Mg4PdCu3 (P4/mmm)

This crystal was built from Mg4IrCu3 (P4/mmm) by replacing Ir by Pd.

How was it computed?
We optimised the atoms and lattice with plane-wave r2SCAN in our DFT code, keeping the symmetry. For comparison we relaxed it with the hybrid HSE06 (our DFT code), PBEsol (our DFT code) and the machine-learned potential SevenNet-0.

Computing times, on virtual CPUs of a shared AMD EPYC server
Method | k-points | One run
r2SCAN (our DFT code) | 8×8×6 | 63 s on 1 CPU
PBEsol (our DFT code) | 8×8×6 | 37 s on 1 CPU
LAK (VASP) | 8×8×6 | not given
r2SCAN-L (VASP) | 8×8×6 | not given
HSE06 (our DFT code) | 7×7×5 | 33 s on 6 CPUs
SevenNet-0 | n/a | under 1 s on 1 CPU
One run is the wall time to compute the 8-atom cell from scratch, at fixed geometry with those k-points, plus any analysis of its bands, orbitals and charges, which differs between methods.

HSE06 tends to make a metal's bands too wide and its moments too large, so a GGA is often nearer to measurement. The density of states is a broadened average over interpolated bands, and can be 20% or more from the value at the Fermi level itself.

What does the calculation predict?
Property | r2SCAN | HSE06 | PBEsol | SevenNet-0
Formation energy (eV/atom) | −0.228 | −0.297 | −0.220 | −0.262
Volume per atom (Å³) | 15.34 | 15.83 | 15.20 | 15.74
Bulk modulus (GPa) | 83 | 73 | 83 | 79
Density of states at E_F (states/eV per atom) | 0.30 | 0.26 | 0.31 | n/a
Shear modulus (GPa) | 45 | n/a | n/a | 22
Debye temperature from elasticity (K) | 389 | n/a | n/a | 277
Highest phonon at Γ (cm⁻¹) | n/a | 278 | 299 | 281

It has no band gap in r2SCAN, and the states at the Fermi level are mainly Mg p, Cu p and Mg s. It has none in HSE06 either.

What is known of its stability?
At 0 K, PBEsol finds no imaginary vibration at the zone centre.

Where are the atoms?
The crystal is tetragonal (P4/mmm). Its primitive cell in JSON:
{"lattice_angstrom": [[4.4383, 0.0, 0.0], [0.0, 4.4383, 0.0], [0.0, 0.0, 6.2305]], "species": ["Mg", "Mg", "Mg", "Mg", "Cu", "Cu", "Cu", "Pd"], "fractional": [[0.0, 0.5, 0.251], [0.0, 0.5, 0.749], [0.5, 0.0, 0.251], [0.5, 0.0, 0.749], [0.0, 0.0, 0.5], [0.5, 0.5, 0.0], [0.5, 0.5, 0.5], [0.0, 0.0, 0.0]]}